Relaxed structures: NbB2

In NbB2, one B atom in 16 was replaced by N, P or S. All runs used one cell of 24 atoms, in which the atoms and the lattice relaxed.

NbB2 (P6/mmm), relaxed in r2SCAN+D3(BJ):
{"group": "P6/mmm", "cell": {"a": 3.089, "c": 3.31}, "sites": [["B", "2d", "1/3", "2/3", 0.5], ["Nb", "1a", 0, 0, 0]]}

N substituting for B in NbB2 (P6/mmm), 1 in 16, relaxed in r2SCAN:
{"group": "P-6m2", "cell": {"a": 6.169, "c": 6.759}, "sites": [["B", "1b", 0, 0, 0.5], ["B", "1e", "2/3", "1/3", 0], ["B", "1f", "2/3", "1/3", 0.5], ["B", "3j", 0.1624, 0.3249, 0], ["B", "3j", 0.5014, 0.0027, 0], ["B", "3k", 0.0045, 0.5023, 0.5], ["B", "3k", 0.168, 0.3359, 0.5], ["N", "1a", 0, 0, 0], ["Nb", "2h", "1/3", "2/3", 0.2421], ["Nb", "6n", 0.3447, 0.1723, 0.2606]]}

N substituting for B in NbB2 (P6/mmm), 1 in 16, relaxed in PBEsol:
{"group": "P-6m2", "cell": {"a": 6.155, "c": 6.68}, "sites": [["B", "1b", 0, 0, 0.5], ["B", "1e", "2/3", "1/3", 0], ["B", "1f", "2/3", "1/3", 0.5], ["B", "3j", 0.162, 0.324, 0], ["B", "3j", 0.5013, 0.0025, 0], ["B", "3k", 0.004, 0.502, 0.5], ["B", "3k", 0.1678, 0.3356, 0.5], ["N", "1a", 0, 0, 0], ["Nb", "2h", "1/3", "2/3", 0.2435], ["Nb", "6n", 0.3429, 0.1715, 0.259]]}

N substituting for B in NbB2 (P6/mmm), 1 in 16, relaxed in r2SCAN+D3(BJ):
{"group": "P-6m2", "cell": {"a": 6.146, "c": 6.718}, "sites": [["B", "1b", 0, 0, 0.5], ["B", "1e", "2/3", "1/3", 0], ["B", "1f", "2/3", "1/3", 0.5], ["B", "3j", 0.1625, 0.325, 0], ["B", "3j", 0.5014, 0.0027, 0], ["B", "3k", 0.0043, 0.5021, 0.5], ["B", "3k", 0.1679, 0.3359, 0.5], ["N", "1a", 0, 0, 0], ["Nb", "2h", "1/3", "2/3", 0.2425], ["Nb", "6n", 0.344, 0.172, 0.26]]}

P substituting for B in NbB2 (P6/mmm), 1 in 16, relaxed in r2SCAN:
{"group": "P-6m2", "cell": {"a": 6.26, "c": 6.755}, "sites": [["B", "1b", 0, 0, 0.5], ["B", "1e", "2/3", "1/3", 0], ["B", "1f", "2/3", "1/3", 0.5], ["B", "3j", 0.1777, 0.3553, 0], ["B", "3j", 0.5001, 0.0001, 0], ["B", "3k", 0.1657, 0.3313, 0.5], ["B", "3k", 0.5001, 0.0001, 0.5], ["Nb", "2h", "1/3", "2/3", 0.2623], ["Nb", "6n", 0.3425, 0.1712, 0.2586], ["P", "1a", 0, 0, 0]]}

P substituting for B in NbB2 (P6/mmm), 1 in 16, relaxed in PBEsol:
{"group": "P-6m2", "cell": {"a": 6.25, "c": 6.668}, "sites": [["B", "1b", 0, 0, 0.5], ["B", "1e", "2/3", "1/3", 0], ["B", "1f", "2/3", "1/3", 0.5], ["B", "3j", 0.1778, 0.3556, 0], ["B", "3j", 0.5002, 0.0005, 0], ["B", "3k", 0.1658, 0.3315, 0.5], ["B", "3k", 0.5001, 0.0003, 0.5], ["Nb", "2h", "1/3", "2/3", 0.2598], ["Nb", "6n", 0.3413, 0.1707, 0.2562], ["P", "1a", 0, 0, 0]]}

P substituting for B in NbB2 (P6/mmm), 1 in 16, relaxed in r2SCAN+D3(BJ):
{"group": "P-6m2", "cell": {"a": 6.238, "c": 6.71}, "sites": [["B", "1b", 0, 0, 0.5], ["B", "1e", "2/3", "1/3", 0], ["B", "1f", "2/3", "1/3", 0.5], ["B", "3j", 0.1776, 0.3551, 0], ["B", "3j", 0.5001, 0.0002, 0], ["B", "3k", 0.1657, 0.3314, 0.5], ["B", "3k", 0.5, 0.0001, 0.5], ["Nb", "2h", "1/3", "2/3", 0.2614], ["Nb", "6n", 0.342, 0.171, 0.258], ["P", "1a", 0, 0, 0]]}

S substituting for B in NbB2 (P6/mmm), 1 in 16, relaxed in r2SCAN:
{"group": "P-6m2", "cell": {"a": 6.253, "c": 6.819}, "sites": [["B", "1b", 0, 0, 0.5], ["B", "1e", "2/3", "1/3", 0], ["B", "1f", "2/3", "1/3", 0.5], ["B", "3j", 0.1818, 0.3637, 0], ["B", "3j", 0.5011, 0.0022, 0], ["B", "3k", 0.0011, 0.5005, 0.5], ["B", "3k", 0.1663, 0.3326, 0.5], ["Nb", "2h", "1/3", "2/3", 0.2631], ["Nb", "6n", 0.346, 0.173, 0.2648], ["S", "1a", 0, 0, 0]]}

S substituting for B in NbB2 (P6/mmm), 1 in 16, relaxed in PBEsol:
{"group": "P-6m2", "cell": {"a": 6.254, "c": 6.67}, "sites": [["B", "1b", 0, 0, 0.5], ["B", "1e", "2/3", "1/3", 0], ["B", "1f", "2/3", "1/3", 0.5], ["B", "3j", 0.182, 0.364, 0], ["B", "3j", 0.5008, 0.0016, 0], ["B", "3k", 0.0001, 0.5, 0.5], ["B", "3k", 0.1659, 0.3319, 0.5], ["Nb", "2h", "1/3", "2/3", 0.2598], ["Nb", "6n", 0.3419, 0.1709, 0.2563], ["S", "1a", 0, 0, 0]]}

S substituting for B in NbB2 (P6/mmm), 1 in 16, relaxed in r2SCAN+D3(BJ):
{"group": "P-6m2", "cell": {"a": 6.229, "c": 6.766}, "sites": [["B", "1b", 0, 0, 0.5], ["B", "1e", "2/3", "1/3", 0], ["B", "1f", "2/3", "1/3", 0.5], ["B", "3j", 0.1813, 0.3626, 0], ["B", "3j", 0.5011, 0.0022, 0], ["B", "3k", 0.001, 0.5005, 0.5], ["B", "3k", 0.1662, 0.3325, 0.5], ["Nb", "2h", "1/3", "2/3", 0.2619], ["Nb", "6n", 0.345, 0.1725, 0.2631], ["S", "1a", 0, 0, 0]]}
